Orthorhombic SnHg3Se2Te2 from first principles

This crystal was derived from MgHg3Se2Te2 (Cmm2; itself made from CdHg3Te4 by substitution) by replacing Mg by Sn.

VASP relaxed the cell in r2SCAN, with PBE PAW potentials (Se, Sn_d, Te, Hg), a 450 eV cutoff, Gaussian smearing of 0.02 eV. That geometry also served for the hybrid HSE06 (VASP). A copy was also relaxed with PBEsol (VASP).

Computing times, on virtual CPUs of a shared Intel Xeon server
Method | k-points | One run
r2SCAN (VASP) | 4×4×4 | not given
r2SCAN (GPAW) | 4×4×4 | 8.6 min on 6 CPUs
PBEsol (VASP) | 4×4×4 | not given
B1WC (VASP) | 2×2×2 | not given
HSE06 (VASP) | 3×3×3 | not given
One run is the wall time to compute the 8-atom cell from scratch, at fixed geometry with those k-points, plus any analysis of its bands, orbitals and charges, which differs between methods. Semilocal runs correct the energies, forces and stresses of HSE06 (VASP) for a coarse k-mesh, and a single run's time leaves them out.

The cell's proportions changed by 38% as it relaxed. Spin-orbit coupling is left out of the properties listed below, though the crystal holds Hg and Te. The HSE06 k-mesh is coarse, which can put its gap about 0.1 eV off.

The crystal is orthorhombic (Cmm2). Its primitive cell in POSCAR format:
SnHg3Se2Te2
1.0
5.1677 -4.4689 0
5.1677 4.4689 0
0 0 5.5932
Sn Se Te Hg
1 2 2 3
Direct
0 0 0.8753
0.2772 0.2772 0.7735
0.7228 0.7228 0.7735
0.7737 0.2263 0.2655
0.2263 0.7737 0.2655
0 0.5 0.513
0.5 0.5 0.0207
0.5 0 0.513

Band gap (eV): r2SCAN gives 0.11, HSE06 gives 0.41, PBEsol gives 0.00
Formation energy (eV/atom): r2SCAN gives −0.177, PBEsol gives −0.141
Volume per atom (Å³): r2SCAN gives 32.29, PBEsol gives 30.50
Bulk modulus (GPa): PBEsol gives 29
Shear modulus (GPa): PBEsol gives 10
Debye temperature from elasticity (K): PBEsol gives 124

BEEF-vdW in the program VASP disagrees on the volume per atom, giving 35.23 Å³.

At 0 K, PBEsol finds no imaginary vibration at the zone centre, though the machine-learned potential PET-MAD-S 1.6+D3(BJ) finds a vibration that is very soft or unstable.